CoRhNi4Zn2C2 (I4/mmm)

CoRhNi4Zn2C2 was built from CoNi2ZnC (P4/mmm) by replacing 50% of the Co by Ru in an ordered pattern, then replacing Ru by Rh.

We optimised the atoms and lattice with plane-wave r2SCAN in our DFT code, keeping the symmetry. For comparison we relaxed it with the hybrid HSE06 (our DFT code) and PBEsol (our DFT code).

Computing times, on virtual CPUs of a shared AMD EPYC server
Method | k-points | One run
r2SCAN (our DFT code) | 8×8×8 | 65 s on 1 CPU
PBEsol (our DFT code) | 8×8×8 | 46 s on 1 CPU
SCAN (VASP) | 8×8×8 | not given
rMS-RPBEl (VASP) | 8×8×8 | not given
HSE06 (our DFT code) | 8×8×8 | 49 s on 8 CPUs
One run is the wall time to compute the 10-atom cell from scratch, at fixed geometry with those k-points, plus any analysis of its bands, orbitals and charges, which differs between methods.

The properties listed below are for a state with no moment on Co or Ni. The formation energy's elemental references include diamond-cubic C. HSE06 tends to make a metal's bands too wide and its moments too large, so a GGA is often nearer to measurement. The density of states is a broadened average over interpolated bands, and can be 20% or more from the value at the Fermi level itself.

The crystal is tetragonal (I4/mmm). Its primitive cell in extended XYZ format, in Å:
10
Lattice="3.7564 0 3.8126 0 3.7564 3.8126 -3.7564 0 3.8126" pbc="T T T"
C 0 0 1.992
C 0 0 5.634
Rh 0 0 0
Co 0 0 3.813
Ni 0 1.878 1.906
Ni 0 1.878 5.719
Ni 1.878 0 1.906
Ni -1.878 0 1.906
Zn -1.878 1.878 3.813
Zn 1.878 1.878 3.813

Property | Method and value
Formation energy (eV/atom) | r2SCAN gives −0.051, HSE06 gives −0.035, PBEsol gives −0.097
Volume per atom (Å³) | r2SCAN gives 10.76, HSE06 gives 10.72, PBEsol gives 10.64
Bulk modulus (GPa) | r2SCAN gives 223, HSE06 gives 222, PBEsol gives 230
Density of states at E_F (states/eV per atom) | r2SCAN gives 0.67, HSE06 gives 0.32, PBEsol gives 0.71
Shear modulus (GPa) | r2SCAN gives 84, HSE06 gives 93, PBEsol gives 88
Debye temperature from elasticity (K) | r2SCAN gives 476, HSE06 gives 500, PBEsol gives 486

It has no band gap in r2SCAN. It has none in HSE06 either.

At 0 K, PBEsol finds it unstable, with imaginary vibration at the zone centre (down to 51i cm⁻¹).